Relaxed structures: WNbS2Te2

A uniaxial stress strained WNbS2Te2 along [11-20]. Positive strain is tensile. The atoms and the rest of the lattice relaxed, so that the only stress is the imposed one.

WNbS2Te2 (P3m1), -1% uniaxial strain along [11-20], relaxed in rVV10:
{"group": "Cm", "cell": {"a": 6.039, "b": 3.444, "c": 13.356, "beta": 90.1}, "sites": [["Nb", "2a", 0.1655, 0.5, 0.2204], ["S", "2a", 0.1673, 0.5, 0.8866], ["S", "2a", 0.3326, 0, 0.1109], ["Te", "2a", 0.1664, 0.5, 0.6342], ["Te", "2a", 0.3337, 0, 0.3705], ["W", "2a", 0.3344, 0, 0.7773]]}

WNbS2Te2 (P3m1), -2% uniaxial strain along [11-20], relaxed in rVV10:
{"group": "Cm", "cell": {"a": 6.052, "b": 3.409, "c": 13.388, "beta": 90.01}, "sites": [["Nb", "2a", 0.1664, 0.5, 0.2204], ["S", "2a", 0.1652, 0.5, 0.8868], ["S", "2a", 0.3342, 0, 0.1106], ["Te", "2a", 0.1653, 0.5, 0.6342], ["Te", "2a", 0.3354, 0, 0.3706], ["W", "2a", 0.3335, 0, 0.7773]]}

WNbS2Te2 (P3m1), -3% uniaxial strain along [11-20], relaxed in rVV10:
{"group": "Cm", "cell": {"a": 6.064, "b": 3.374, "c": 13.419, "beta": 90.5}, "sites": [["Nb", "2a", 0.1726, 0.5, 0.7797], ["S", "2a", 0.1564, 0.5, 0.1129], ["S", "2a", 0.3418, 0, 0.8899], ["Te", "2a", 0.1614, 0.5, 0.3656], ["Te", "2a", 0.3402, 0, 0.6293], ["W", "2a", 0.3276, 0, 0.2225]]}

WNbS2Te2 (P3m1), -3% uniaxial strain along [11-20], other dimensions held, relaxed in rVV10:
{"group": "Cm", "cell": {"a": 6.026, "b": 3.374, "c": 13.328, "beta": 90.0}, "sites": [["Nb", "2a", 0.1677, 0.5, 0.7796], ["S", "2a", 0.1635, 0.5, 0.112], ["S", "2a", 0.3353, 0, 0.8908], ["Te", "2a", 0.1638, 0.5, 0.3669], ["Te", "2a", 0.3374, 0, 0.6281], ["W", "2a", 0.3323, 0, 0.2226]]}
